Relaxed structures: ZrNi3Si2

In ZrNi3Si2, every Zr atom was replaced by Ti, Nb or Ta. Each began in the structure of ZrNi3Si2, and the atoms and the lattice relaxed within its symmetry.

ZrNi3Si2 (C2/m), relaxed in PBEsol:
{"group": "C2/m", "cell": {"a": 14.884, "b": 3.662, "c": 8.942, "beta": 108.39}, "sites": [["Ni", "2d", 0, 0.5, 0.5], ["Ni", "4i", 0.0423, 0, 0.3418], ["Ni", "4i", 0.1205, 0.5, 0.1976], ["Ni", "4i", 0.1809, 0.5, 0.9698], ["Ni", "4i", 0.2154, 0, 0.3925], ["Si", "4i", 0.0366, 0.5, 0.7834], ["Si", "4i", 0.1383, 0.5, 0.4539], ["Si", "4i", 0.1994, 0, 0.1326], ["Zr", "2a", 0, 0, 0], ["Zr", "4i", 0.1537, 0, 0.6962]]}

ZrNi3Si2 (C2/m), relaxed in HSE06:
{"group": "C2/m", "cell": {"a": 14.908, "b": 3.656, "c": 8.986, "beta": 108.39}, "sites": [["Ni", "2d", 0, 0.5, 0.5], ["Ni", "4i", 0.0421, 0, 0.3395], ["Ni", "4i", 0.1211, 0.5, 0.1973], ["Ni", "4i", 0.1807, 0.5, 0.9685], ["Ni", "4i", 0.2169, 0, 0.3926], ["Si", "4i", 0.0364, 0.5, 0.7818], ["Si", "4i", 0.1377, 0.5, 0.451], ["Si", "4i", 0.2003, 0, 0.1332], ["Zr", "2a", 0, 0, 0], ["Zr", "4i", 0.1532, 0, 0.6942]]}

TiNi3Si2 (C2/m), relaxed in PBEsol:
{"group": "C2/m", "cell": {"a": 14.892, "b": 3.582, "c": 8.716, "beta": 109.08}, "sites": [["Ni", "2d", 0, 0.5, 0.5], ["Ni", "4i", 0.0392, 0, 0.3366], ["Ni", "4i", 0.1132, 0.5, 0.191], ["Ni", "4i", 0.1855, 0.5, 0.972], ["Ni", "4i", 0.2136, 0, 0.3944], ["Si", "4i", 0.0425, 0.5, 0.7913], ["Si", "4i", 0.1379, 0.5, 0.4602], ["Si", "4i", 0.1979, 0, 0.1348], ["Ti", "2a", 0, 0, 0], ["Ti", "4i", 0.1513, 0, 0.6957]]}

TiNi3Si2 (C2/m), relaxed in HSE06:
{"group": "C2/m", "cell": {"a": 14.915, "b": 3.563, "c": 8.743, "beta": 108.9}, "sites": [["Ni", "2d", 0, 0.5, 0.5], ["Ni", "4i", 0.0398, 0, 0.3358], ["Ni", "4i", 0.1133, 0.5, 0.1899], ["Ni", "4i", 0.1841, 0.5, 0.9686], ["Ni", "4i", 0.2154, 0, 0.3924], ["Si", "4i", 0.0418, 0.5, 0.7896], ["Si", "4i", 0.1377, 0.5, 0.458], ["Si", "4i", 0.1986, 0, 0.1338], ["Ti", "2a", 0, 0, 0], ["Ti", "4i", 0.149, 0, 0.693]]}

NbNi3Si2 (C2/m), relaxed in PBEsol:
{"group": "C2/m", "cell": {"a": 14.784, "b": 3.59, "c": 8.777, "beta": 108.2}, "sites": [["Nb", "2a", 0, 0, 0], ["Nb", "4i", 0.151, 0, 0.6971], ["Ni", "2d", 0, 0.5, 0.5], ["Ni", "4i", 0.0395, 0, 0.3416], ["Ni", "4i", 0.1205, 0.5, 0.2008], ["Ni", "4i", 0.1832, 0.5, 0.971], ["Ni", "4i", 0.2142, 0, 0.3948], ["Si", "4i", 0.0387, 0.5, 0.7929], ["Si", "4i", 0.1386, 0.5, 0.461], ["Si", "4i", 0.1976, 0, 0.1344]]}

NbNi3Si2 (C2/m), relaxed in HSE06:
{"group": "C2/m", "cell": {"a": 14.783, "b": 3.587, "c": 8.782, "beta": 108.28}, "sites": [["Nb", "2a", 0, 0, 0], ["Nb", "4i", 0.1495, 0, 0.6972], ["Ni", "2d", 0, 0.5, 0.5], ["Ni", "4i", 0.0394, 0, 0.3405], ["Ni", "4i", 0.1223, 0.5, 0.2024], ["Ni", "4i", 0.1829, 0.5, 0.9705], ["Ni", "4i", 0.2153, 0, 0.3947], ["Si", "4i", 0.0382, 0.5, 0.7933], ["Si", "4i", 0.1381, 0.5, 0.4599], ["Si", "4i", 0.198, 0, 0.134]]}

TaNi3Si2 (C2/m), relaxed in PBEsol:
{"group": "C2/m", "cell": {"a": 14.791, "b": 3.595, "c": 8.742, "beta": 108.72}, "sites": [["Ni", "2d", 0, 0.5, 0.5], ["Ni", "4i", 0.0383, 0, 0.3396], ["Ni", "4i", 0.1179, 0.5, 0.196], ["Ni", "4i", 0.1842, 0.5, 0.9703], ["Ni", "4i", 0.2142, 0, 0.3941], ["Si", "4i", 0.0398, 0.5, 0.792], ["Si", "4i", 0.138, 0.5, 0.4592], ["Si", "4i", 0.1975, 0, 0.1339], ["Ta", "2a", 0, 0, 0], ["Ta", "4i", 0.1521, 0, 0.6975]]}

TaNi3Si2 (C2/m), relaxed in HSE06:
{"group": "C2/m", "cell": {"a": 14.784, "b": 3.595, "c": 8.759, "beta": 108.86}, "sites": [["Ni", "2d", 0, 0.5, 0.5], ["Ni", "4i", 0.0383, 0, 0.3385], ["Ni", "4i", 0.1192, 0.5, 0.1967], ["Ni", "4i", 0.1836, 0.5, 0.9702], ["Ni", "4i", 0.2153, 0, 0.3935], ["Si", "4i", 0.0392, 0.5, 0.7917], ["Si", "4i", 0.1376, 0.5, 0.4574], ["Si", "4i", 0.1988, 0, 0.134], ["Ta", "2a", 0, 0, 0], ["Ta", "4i", 0.151, 0, 0.6975]]}

TiNi3Si2 (C2/m), held on the lattice of ZrNi3Si2, relaxed in r2SCAN:
{"group": "C2/m", "cell": {"a": 14.909, "b": 3.676, "c": 8.989, "beta": 108.39}, "sites": [["Ni", "2d", 0, 0.5, 0.5], ["Ni", "4i", 0.039, 0, 0.3365], ["Ni", "4i", 0.1151, 0.5, 0.1928], ["Ni", "4i", 0.183, 0.5, 0.9712], ["Ni", "4i", 0.2149, 0, 0.3924], ["Si", "4i", 0.0408, 0.5, 0.7864], ["Si", "4i", 0.1381, 0.5, 0.4549], ["Si", "4i", 0.199, 0, 0.1352], ["Ti", "2a", 0, 0, 0], ["Ti", "4i", 0.1489, 0, 0.6871]]}

TiNi3Si2 (C2/m), held on the lattice of ZrNi3Si2, relaxed in PBEsol:
{"group": "C2/m", "cell": {"a": 14.884, "b": 3.662, "c": 8.942, "beta": 108.4}, "sites": [["Ni", "2d", 0, 0.5, 0.5], ["Ni", "4i", 0.0387, 0, 0.3365], ["Ni", "4i", 0.1146, 0.5, 0.1929], ["Ni", "4i", 0.1839, 0.5, 0.9724], ["Ni", "4i", 0.2144, 0, 0.3931], ["Si", "4i", 0.0417, 0.5, 0.788], ["Si", "4i", 0.1382, 0.5, 0.4563], ["Si", "4i", 0.1984, 0, 0.1352], ["Ti", "2a", 0, 0, 0], ["Ti", "4i", 0.1506, 0, 0.6899]]}

TiNi3Si2 (C2/m), held on the lattice of ZrNi3Si2, relaxed in HSE06:
{"group": "C2/m", "cell": {"a": 14.907, "b": 3.656, "c": 8.985, "beta": 108.39}, "sites": [["Ni", "2d", 0, 0.5, 0.5], ["Ni", "4i", 0.0388, 0, 0.3353], ["Ni", "4i", 0.1146, 0.5, 0.1915], ["Ni", "4i", 0.1828, 0.5, 0.9693], ["Ni", "4i", 0.2161, 0, 0.3914], ["Si", "4i", 0.0412, 0.5, 0.786], ["Si", "4i", 0.1379, 0.5, 0.454], ["Si", "4i", 0.1993, 0, 0.1348], ["Ti", "2a", 0, 0, 0], ["Ti", "4i", 0.1479, 0, 0.6867]]}
